Relaxed structures: PtPS

Films of PtPS were cut with (001) or (110) faces. Each has the bulk's composition, and bare surfaces. The in-plane lattice was held at the bulk's, and all atoms relaxed.

PtPS (P213), relaxed in PBEsol (our DFT code):
{"group": "P2_13", "cell": {"a": 5.793}, "sites": [["P", "4a", 0.1103, 0.8897, 0.3897], ["Pt", "4a", 0.011, 0.011, 0.011], ["S", "4a", 0.1043, 0.6043, 0.8957]]}

The (001) surface of PtPS (P213), 8.7 Å film, relaxed in PBEsol (our DFT code):
18
Lattice="5.7927 0 0 0 5.7927 0 0 0 20.0706" pbc="T T F"
S 5.094 2.058 6.541
P 3.568 4.9 6.475
Pt 2.89 2.781 7.2
Pt 5.68 5.58 7.284
S 2.28 0.46 7.636
P 0.625 3.375 7.643
P 5.178 0.628 9.428
S 3.55 3.513 9.469
Pt 0.069 2.848 9.966
Pt 2.965 0.048 10.105
P 2.282 2.268 10.642
S 0.654 5.176 10.601
S 5.176 2.437 12.434
P 3.521 5.314 12.428
Pt 2.784 3.109 12.787
Pt 5.786 0.115 12.871
S 2.198 0.838 13.529
P 0.672 3.789 13.596

The (110) surface of PtPS (P213), 8.2 Å film, relaxed in PBEsol (our DFT code):
24
Lattice="5.7927 0 0 0 8.1921 0 0 0 20.8534" pbc="T T F"
S 3.694 0.002 6.494
S 2.238 4.96 7.438
P 3.597 3.297 7.47
Pt 0.051 8.114 7.488
Pt 5.729 4.182 7.757
P 2.33 0.034 8.06
P 5.082 6.236 8.454
Pt 2.85 2.032 9.369
P 0.619 2.84 9.428
Pt 2.902 6.282 9.401
S 5.099 1.165 9.459
S 0.565 6.189 10.245
S 3.462 4.051 10.608
S 2.203 0.883 11.395
P 3.515 7.4 11.425
Pt 5.746 0.016 11.484
Pt 0.005 3.958 11.452
P 2.186 4.004 12.4
P 5.226 2.014 12.793
Pt 2.832 6.058 13.096
Pt 2.947 2.126 13.366
S 5.135 5.28 13.416
P 0.701 6.943 13.384
S 0.797 2.046 14.36

The (110) surface of PtPS (P213), 8.2 Å film, relaxed in r2SCAN (GPAW):
24
Lattice="5.8487 0 0 0 8.2713 0 0 0 20.8534" pbc="T T F"
S 3.719 8.242 6.448
S 2.267 4.995 7.425
Pt 0.057 8.135 7.405
P 3.627 3.342 7.461
Pt 5.77 4.218 7.767
P 2.361 0.024 8.011
P 5.155 6.303 8.445
Pt 2.862 2.041 9.342
P 0.612 2.848 9.422
Pt 2.954 6.371 9.376
S 5.141 1.199 9.474
S 0.568 6.27 10.226
S 3.492 4.07 10.628
S 2.217 0.869 11.38
P 3.536 7.491 11.431
Pt 5.786 0.026 11.511
Pt 0.03 3.968 11.477
P 2.231 4.036 12.409
P 5.285 2.044 12.842
Pt 2.845 6.121 13.086
Pt 2.982 2.205 13.448
S 5.191 5.344 13.428
P 0.703 6.998 13.393
S 0.795 2.097 14.406
